Relaxed structures: BaCO3

In BaCO3, a fraction x of the Ba atoms was replaced by Sr. Every composition used one cell of 10 atoms with 2 of these sites, and the atoms and the lattice relaxed.

BaCO3 (P21/m), relaxed in vdW-DF3-opt2 (Quantum ESPRESSO):
{"group": "P2_1/m", "cell": {"a": 4.548, "b": 5.315, "c": 6.733, "beta": 107.66}, "sites": [["Ba", "2e", 0.1116, 0.75, 0.2695], ["C", "2e", 0.4941, 0.75, 0.7448], ["O", "2e", 0.2197, 0.25, 0.1372], ["O", "4f", 0.3551, 0.5384, 0.6804]]}

BaCO3 (P21/m), relaxed in WC (GPAW):
{"group": "P2_1/m", "cell": {"a": 4.542, "b": 5.266, "c": 6.865, "beta": 108.5}, "sites": [["Ba", "2e", 0.1721, 0.25, 0.2714], ["C", "2e", 0.2361, 0.25, 0.7403], ["O", "2e", 0.0688, 0.25, 0.8621], ["O", "4f", 0.3115, 0.0374, 0.6747]]}

BaCO3 (P21/m), relaxed in LDA (SIESTA):
{"group": "P2_1/m", "cell": {"a": 4.46, "b": 5.21, "c": 6.613, "beta": 107.68}, "sites": [["Ba", "2e", 0.1111, 0.75, 0.2692], ["C", "2e", 0.4947, 0.75, 0.7425], ["O", "2e", 0.2138, 0.25, 0.1378], ["O", "4f", 0.3533, 0.5346, 0.6772]]}

BaSrC2O6 (Pm), relaxed in PBEsol (our DFT code):
{"group": "Pm", "cell": {"a": 4.416, "b": 5.148, "c": 6.637, "beta": 108.85}, "sites": [["Ba", "1b", 0.8262, 0.5, 0.7327], ["C", "1a", 0.2345, 0, 0.7408], ["C", "1b", 0.7641, 0.5, 0.2579], ["O", "1a", 0.0836, 0, 0.8783], ["O", "1b", 0.9637, 0.5, 0.1514], ["O", "2c", 0.3015, 0.2156, 0.6657], ["O", "2c", 0.6754, 0.2812, 0.3159], ["Sr", "1a", 0.1742, 0, 0.2757]]}

BaSrC2O6 (Pm), relaxed in vdW-DF3-opt2 (Quantum ESPRESSO):
{"group": "Pm", "cell": {"a": 4.451, "b": 5.188, "c": 6.599, "beta": 108.93}, "sites": [["Ba", "1a", 0.902, 0, 0.734], ["C", "1a", 0.4974, 0, 0.2557], ["C", "1b", 0.503, 0.5, 0.7428], ["O", "1a", 0.1921, 0, 0.1556], ["O", "1b", 0.7903, 0.5, 0.878], ["O", "2c", 0.3617, 0.2851, 0.6683], ["O", "2c", 0.6431, 0.2187, 0.3111], ["Sr", "1b", 0.1056, 0.5, 0.2752]]}

BaSrC2O6 (Pm), relaxed in WC (GPAW):
{"group": "Pm", "cell": {"a": 4.433, "b": 5.158, "c": 6.652, "beta": 108.61}, "sites": [["Ba", "1b", 0.8245, 0.5, 0.733], ["C", "1a", 0.2327, 0, 0.7398], ["C", "1b", 0.7659, 0.5, 0.2587], ["O", "1a", 0.0826, 0, 0.8777], ["O", "1b", 0.9661, 0.5, 0.1529], ["O", "2c", 0.2995, 0.2153, 0.6648], ["O", "2c", 0.6768, 0.2814, 0.3162], ["Sr", "1a", 0.1757, 0, 0.276]]}

BaSrC2O6 (Pm), relaxed in LDA (SIESTA):
{"group": "Pm", "cell": {"a": 4.368, "b": 5.095, "c": 6.456, "beta": 108.63}, "sites": [["Ba", "1a", 0.9017, 0, 0.7348], ["C", "1a", 0.4967, 0, 0.2572], ["C", "1b", 0.5031, 0.5, 0.741], ["O", "1a", 0.1863, 0, 0.1573], ["O", "1b", 0.7955, 0.5, 0.8771], ["O", "2c", 0.3597, 0.2817, 0.6659], ["O", "2c", 0.6443, 0.2222, 0.3127], ["Sr", "1b", 0.1085, 0.5, 0.2753]]}

SrCO3 (P21/m), relaxed in LDA (SIESTA):
{"group": "P2_1/m", "cell": {"a": 4.238, "b": 4.999, "c": 6.145, "beta": 107.01}, "sites": [["C", "2e", 0.4988, 0.25, 0.2532], ["O", "2e", 0.1896, 0.25, 0.136], ["O", "4f", 0.3524, 0.5257, 0.6805], ["Sr", "2e", 0.1142, 0.75, 0.2718]]}
